Relaxed structures: Sr6N2OF3

Films of Sr6N2OF3 with (010) faces were cut to different thicknesses. Each has the bulk's composition, and bare surfaces. Indices refer to the conventional cell of the ordered crystal (C2/m). On the hexagonal axes of the simpler crystal in which N and O aren't told apart, (010) is of the type {11-20}. The in-plane lattice was held at the bulk's, and all atoms relaxed.

Sr6N2OF3 (C2/m), relaxed in AM05 (SIESTA):
{"group": "C2/m", "cell": {"a": 6.453, "b": 11.196, "c": 6.524, "beta": 109.21}, "sites": [["F", "2d", 0, 0.5, 0.5], ["F", "4h", 0, 0.1751, 0.5], ["N", "4g", 0, 0.3335, 0], ["O", "2a", 0, 0, 0], ["Sr", "4i", 0.2383, 0.5, 0.2245], ["Sr", "8j", 0.2429, 0.168, 0.2254]]}

The (010) surface of Sr6N2OF3 (C2/m), 5.6 Å film, relaxed in PBEsol (our DFT code):
12
Lattice="6.4589 0.0081 0 -2.1288 6.0575 0 0 0 16.8401" pbc="T T F"
Sr 4.596 1.414 6.526
Sr -0.266 4.652 6.526
N 0 0 6.776
F 2.165 3.033 6.854
F 3.229 0.004 8.42
Sr 1.017 1.537 8.42
O -1.064 3.029 8.42
Sr 3.313 4.528 8.42
F 2.165 3.033 9.986
N 0 0 10.064
Sr 4.596 1.414 10.314
Sr -0.266 4.652 10.314

The (010) surface of Sr6N2OF3 (C2/m), 5.6 Å film, relaxed in AM05 (SIESTA):
12
Lattice="6.5253 0.0203 0 -2.1393 6.0873 0 0 0 16.8401" pbc="T T F"
Sr 4.659 1.425 6.526
Sr -0.273 4.682 6.526
N 0 0 6.74
F 2.193 3.054 6.805
F 3.263 0.01 8.42
Sr 1.026 1.544 8.42
O -1.07 3.044 8.42
Sr 3.36 4.563 8.42
F 2.193 3.054 10.035
N 0 0 10.1
Sr 4.659 1.425 10.314
Sr -0.273 4.682 10.314

The (010) surface of Sr6N2OF3 (C2/m), 11.1 Å film, relaxed in PBEsol (our DFT code):
24
Lattice="6.4589 0.0081 0 -2.1288 6.0575 0 0 0 22.3994" pbc="T T F"
Sr 4.644 1.401 6.394
Sr -0.314 4.664 6.394
N 0 0 6.918
F 2.165 3.033 7.038
O -1.064 3.029 8.255
F 3.229 0.004 8.418
Sr 0.983 1.512 8.418
Sr 3.347 4.554 8.418
Sr 4.485 1.525 10.23
Sr -0.155 4.54 10.23
N 0 0 10.437
F 2.165 3.033 10.47
F 3.229 0.004 11.929
N -1.064 3.029 11.963
Sr 0.91 1.512 12.17
Sr 3.421 4.554 12.17
Sr 4.412 1.525 13.981
F 2.165 3.033 13.981
Sr -0.082 4.54 13.981
O 0 0 14.144
F 3.229 0.004 15.361
N -1.064 3.029 15.482
Sr 0.75 1.636 16.005
Sr 3.58 4.43 16.005

The (010) surface of Sr6N2OF3 (C2/m), 11.1 Å film, relaxed in AM05 (SIESTA):
24
Lattice="6.5253 0.0203 0 -2.1393 6.0873 0 0 0 22.3994" pbc="T T F"
Sr 4.682 1.439 6.375
Sr -0.296 4.669 6.375
N 0 0 6.816
F 2.193 3.054 6.953
O -1.07 3.044 8.265
Sr 0.993 1.503 8.372
Sr 3.393 4.604 8.372
F 3.263 0.01 8.501
Sr 4.539 1.551 10.242
Sr -0.153 4.556 10.242
N 0 0 10.388
F 2.193 3.054 10.432
F 3.263 0.01 11.967
N -1.07 3.044 12.011
Sr 0.917 1.513 12.157
Sr 3.469 4.595 12.157
F 2.193 3.054 13.898
Sr 4.463 1.56 14.028
Sr -0.077 4.547 14.028
O 0 0 14.134
F 3.263 0.01 15.446
N -1.07 3.044 15.584
Sr 0.774 1.625 16.024
Sr 3.612 4.482 16.024
